Relaxed structures: ZnMoO4

In ZnMoO4, one Zn atom in 8 was replaced by Mg or Pb. All runs used one cell of 48 atoms, in which the atoms and the lattice relaxed.

ZnMoO4 (P2/c), relaxed in r2SCAN+SOC:
{"group": "P2/c", "cell": {"a": 4.677, "b": 5.741, "c": 4.869, "beta": 90.13}, "sites": [["Mo", "2f", 0.5, 0.3102, 0.25], ["O", "4g", 0.2444, 0.1232, 0.0942], ["O", "4g", 0.2825, 0.3946, 0.5598], ["Zn", "2e", 0, 0.1874, 0.75]]}

Mg substituting for Zn in ZnMoO4 (P2/c), 1 in 8, relaxed in r2SCAN:
{"group": "C2", "cell": {"a": 13.497, "b": 11.474, "c": 9.359, "beta": 133.79}, "sites": [["Mg", "2a", 0, 0.4618, 0], ["Mo", "4c", 0, 0.7197, 0.7503], ["Mo", "4c", 0.0008, 0.2201, 0.2505], ["Mo", "4c", 0.249, 0.5302, 0.4987], ["Mo", "4c", 0.2493, 0.0301, 0.9995], ["O", "4c", 0.0773, 0.3149, 0.1987], ["O", "4c", 0.0776, 0.3131, 0.7001], ["O", "4c", 0.0776, 0.8133, 0.6999], ["O", "4c", 0.0778, 0.8131, 0.2], ["O", "4c", 0.0946, 0.0725, 0.7361], ["O", "4c", 0.0948, 0.5714, 0.2367], ["O", "4c", 0.0955, 0.0731, 0.237], ["O", "4c", 0.0957, 0.5722, 0.7368], ["O", "4c", 0.1542, 0.1781, 0.0131], ["O", "4c", 0.1547, 0.6777, 0.5138], ["O", "4c", 0.1552, 0.6777, 0.0139], ["O", "4c", 0.1555, 0.1784, 0.5139], ["O", "4c", 0.1715, 0.9367, 0.0497], ["O", "4c", 0.1719, 0.9369, 0.5496], ["O", "4c", 0.1723, 0.4365, 0.5505], ["O", "4c", 0.1732, 0.4368, 0.0502], ["Zn", "2a", 0, 0.9701, 0], ["Zn", "2b", 0, 0.4691, 0.5], ["Zn", "2b", 0, 0.9686, 0.5], ["Zn", "4c", 0.2492, 0.7806, 0.7493], ["Zn", "4c", 0.2498, 0.7821, 0.2494]]}

Mg substituting for Zn in ZnMoO4 (P2/c), 1 in 8, relaxed in PBEsol:
{"group": "C2", "cell": {"a": 13.466, "b": 11.439, "c": 9.337, "beta": 133.74}, "sites": [["Mg", "2a", 0, 0.4617, 0], ["Mo", "4c", 0.0002, 0.7185, 0.2501], ["Mo", "4c", 0.0007, 0.2189, 0.2506], ["Mo", "4c", 0.2492, 0.5313, 0.4992], ["Mo", "4c", 0.2493, 0.0313, 0.9998], ["O", "4c", 0.0768, 0.3146, 0.1979], ["O", "4c", 0.0771, 0.8132, 0.6987], ["O", "4c", 0.0773, 0.3131, 0.699], ["O", "4c", 0.0774, 0.8131, 0.1991], ["O", "4c", 0.0934, 0.0728, 0.7351], ["O", "4c", 0.0939, 0.572, 0.2363], ["O", "4c", 0.0942, 0.0733, 0.2357], ["O", "4c", 0.0944, 0.5725, 0.7356], ["O", "4c", 0.1556, 0.1778, 0.0142], ["O", "4c", 0.1561, 0.6772, 0.0147], ["O", "4c", 0.1561, 0.6776, 0.5153], ["O", "4c", 0.1565, 0.1781, 0.5149], ["O", "4c", 0.1718, 0.9368, 0.0509], ["O", "4c", 0.1724, 0.9371, 0.5506], ["O", "4c", 0.1727, 0.4366, 0.5516], ["O", "4c", 0.1741, 0.4366, 0.0515], ["Zn", "2a", 0, 0.969, 0], ["Zn", "2b", 0, 0.468, 0.5], ["Zn", "2b", 0, 0.9678, 0.5], ["Zn", "4c", 0.2494, 0.7818, 0.7496], ["Zn", "4c", 0.2497, 0.7827, 0.2492]]}

Mg substituting for Zn in ZnMoO4 (P2/c), 1 in 8, relaxed in r2SCAN+SOC:
{"group": "C2", "cell": {"a": 13.497, "b": 11.473, "c": 9.358, "beta": 133.8}, "sites": [["Mg", "2a", 0, 0.4618, 0], ["Mo", "4c", 0, 0.7197, 0.7503], ["Mo", "4c", 0.0008, 0.2201, 0.2505], ["Mo", "4c", 0.249, 0.5301, 0.4987], ["Mo", "4c", 0.2493, 0.0301, 0.9995], ["O", "4c", 0.0772, 0.3149, 0.1987], ["O", "4c", 0.0775, 0.3132, 0.7001], ["O", "4c", 0.0776, 0.8133, 0.7], ["O", "4c", 0.0778, 0.8131, 0.2001], ["O", "4c", 0.0945, 0.0726, 0.736], ["O", "4c", 0.0948, 0.5714, 0.2367], ["O", "4c", 0.0955, 0.0731, 0.2369], ["O", "4c", 0.0956, 0.5723, 0.7368], ["O", "4c", 0.1543, 0.178, 0.0132], ["O", "4c", 0.1548, 0.6777, 0.5138], ["O", "4c", 0.1552, 0.6777, 0.0139], ["O", "4c", 0.1555, 0.1784, 0.514], ["O", "4c", 0.1715, 0.9367, 0.0497], ["O", "4c", 0.1719, 0.9369, 0.5495], ["O", "4c", 0.1723, 0.4365, 0.5505], ["O", "4c", 0.1732, 0.4368, 0.0502], ["Zn", "2a", 0, 0.9702, 0], ["Zn", "2b", 0, 0.4691, 0.5], ["Zn", "2b", 0, 0.9686, 0.5], ["Zn", "4c", 0.2492, 0.7806, 0.7493], ["Zn", "4c", 0.2498, 0.782, 0.2494]]}

Mg substituting for Zn in ZnMoO4 (P2/c), 1 in 8, relaxed in HSE06:
{"group": "C2", "cell": {"a": 13.457, "b": 11.548, "c": 9.401, "beta": 133.81}, "sites": [["Mg", "2a", 0, 0.4631, 0], ["Mo", "4c", 0.0006, 0.7189, 0.7511], ["Mo", "4c", 0.0013, 0.2197, 0.2505], ["Mo", "4c", 0.2485, 0.5308, 0.4978], ["Mo", "4c", 0.249, 0.0307, 0.9988], ["O", "4c", 0.0768, 0.3136, 0.1992], ["O", "4c", 0.0771, 0.3108, 0.7017], ["O", "4c", 0.0775, 0.8105, 0.2014], ["O", "4c", 0.0777, 0.811, 0.7017], ["O", "4c", 0.0956, 0.0732, 0.7386], ["O", "4c", 0.0958, 0.5711, 0.2384], ["O", "4c", 0.0973, 0.0742, 0.2401], ["O", "4c", 0.0974, 0.5729, 0.74], ["O", "4c", 0.1523, 0.1775, 0.0101], ["O", "4c", 0.1528, 0.6768, 0.5102], ["O", "4c", 0.1544, 0.6771, 0.0118], ["O", "4c", 0.1545, 0.1783, 0.5112], ["O", "4c", 0.1715, 0.9389, 0.0481], ["O", "4c", 0.1719, 0.9392, 0.5479], ["O", "4c", 0.1725, 0.4387, 0.5492], ["O", "4c", 0.1734, 0.4391, 0.0489], ["Zn", "2a", 0, 0.9755, 0], ["Zn", "2b", 0, 0.4739, 0.5], ["Zn", "2b", 0, 0.9725, 0.5], ["Zn", "4c", 0.2489, 0.7757, 0.7487], ["Zn", "4c", 0.2499, 0.7789, 0.2494]]}

Pb substituting for Zn in ZnMoO4 (P2/c), 1 in 8, relaxed in r2SCAN:
{"group": "C2", "cell": {"a": 13.582, "b": 11.638, "c": 9.533, "beta": 133.67}, "sites": [["Mo", "4c", 0.0037, 0.2183, 0.7447], ["Mo", "4c", 0.0065, 0.7208, 0.2594], ["Mo", "4c", 0.2425, 0.0317, 0.4833], ["Mo", "4c", 0.2466, 0.032, 0.0097], ["O", "4c", 0.0737, 0.8104, 0.6952], ["O", "4c", 0.0813, 0.8144, 0.2072], ["O", "4c", 0.0817, 0.3018, 0.2106], ["O", "4c", 0.0837, 0.3141, 0.7034], ["O", "4c", 0.092, 0.0723, 0.2314], ["O", "4c", 0.0936, 0.5685, 0.7359], ["O", "4c", 0.0946, 0.0736, 0.7403], ["O", "4c", 0.1113, 0.586, 0.2661], ["O", "4c", 0.144, 0.6726, 0.0027], ["O", "4c", 0.1472, 0.1781, 0.5096], ["O", "4c", 0.1574, 0.1784, 0.0122], ["O", "4c", 0.1578, 0.6817, 0.5233], ["O", "4c", 0.1686, 0.9387, 0.0566], ["O", "4c", 0.1706, 0.439, 0.5475], ["O", "4c", 0.1714, 0.9427, 0.5468], ["O", "4c", 0.1982, 0.429, 0.0601], ["Pb", "2a", 0, 0.4756, 0], ["Zn", "2a", 0, 0.9687, 0], ["Zn", "2b", 0, 0.4666, 0.5], ["Zn", "2b", 0, 0.9772, 0.5], ["Zn", "4c", 0.2444, 0.7721, 0.2417], ["Zn", "4c", 0.2489, 0.7798, 0.7531]]}

Pb substituting for Zn in ZnMoO4 (P2/c), 1 in 8, relaxed in PBEsol:
{"group": "C2", "cell": {"a": 13.544, "b": 11.581, "c": 9.506, "beta": 133.58}, "sites": [["Mo", "4c", 0.0032, 0.2173, 0.7444], ["Mo", "4c", 0.0061, 0.7195, 0.2591], ["Mo", "4c", 0.2423, 0.0328, 0.4829], ["Mo", "4c", 0.2469, 0.0334, 0.0093], ["O", "4c", 0.0732, 0.8105, 0.6934], ["O", "4c", 0.0801, 0.8142, 0.205], ["O", "4c", 0.0819, 0.3021, 0.2099], ["O", "4c", 0.0829, 0.3142, 0.702], ["O", "4c", 0.0905, 0.0728, 0.2302], ["O", "4c", 0.0921, 0.5692, 0.7348], ["O", "4c", 0.0937, 0.0734, 0.7393], ["O", "4c", 0.1098, 0.5855, 0.2648], ["O", "4c", 0.1457, 0.6721, 0.0041], ["O", "4c", 0.149, 0.1779, 0.5109], ["O", "4c", 0.1579, 0.1784, 0.0126], ["O", "4c", 0.1592, 0.6813, 0.524], ["O", "4c", 0.1698, 0.939, 0.0584], ["O", "4c", 0.1714, 0.9427, 0.5473], ["O", "4c", 0.1714, 0.4388, 0.5495], ["O", "4c", 0.1986, 0.4288, 0.0618], ["Pb", "2a", 0, 0.4741, 0], ["Zn", "2a", 0, 0.9673, 0], ["Zn", "2b", 0, 0.4658, 0.5], ["Zn", "2b", 0, 0.9753, 0.5], ["Zn", "4c", 0.2444, 0.774, 0.2416], ["Zn", "4c", 0.2487, 0.781, 0.7526]]}

Pb substituting for Zn in ZnMoO4 (P2/c), 1 in 8, relaxed in r2SCAN+SOC:
{"group": "C2", "cell": {"a": 13.584, "b": 11.636, "c": 9.529, "beta": 133.68}, "sites": [["Mo", "4c", 0.0037, 0.2182, 0.7447], ["Mo", "4c", 0.0063, 0.7209, 0.2592], ["Mo", "4c", 0.2426, 0.0317, 0.4835], ["Mo", "4c", 0.2466, 0.032, 0.0098], ["O", "4c", 0.0737, 0.8105, 0.6951], ["O", "4c", 0.0811, 0.8145, 0.2069], ["O", "4c", 0.0818, 0.3017, 0.2108], ["O", "4c", 0.0835, 0.3141, 0.7031], ["O", "4c", 0.0919, 0.0721, 0.2315], ["O", "4c", 0.0935, 0.5687, 0.7358], ["O", "4c", 0.0945, 0.0735, 0.7402], ["O", "4c", 0.111, 0.586, 0.2655], ["O", "4c", 0.1442, 0.6728, 0.0029], ["O", "4c", 0.1474, 0.1779, 0.5098], ["O", "4c", 0.1574, 0.1784, 0.0124], ["O", "4c", 0.1578, 0.6817, 0.5232], ["O", "4c", 0.1688, 0.9386, 0.0569], ["O", "4c", 0.1706, 0.439, 0.5474], ["O", "4c", 0.1716, 0.9426, 0.5473], ["O", "4c", 0.198, 0.4291, 0.0601], ["Pb", "2a", 0, 0.4759, 0], ["Zn", "2a", 0, 0.9681, 0], ["Zn", "2b", 0, 0.4664, 0.5], ["Zn", "2b", 0, 0.977, 0.5], ["Zn", "4c", 0.2445, 0.7723, 0.242], ["Zn", "4c", 0.2489, 0.7801, 0.753]]}
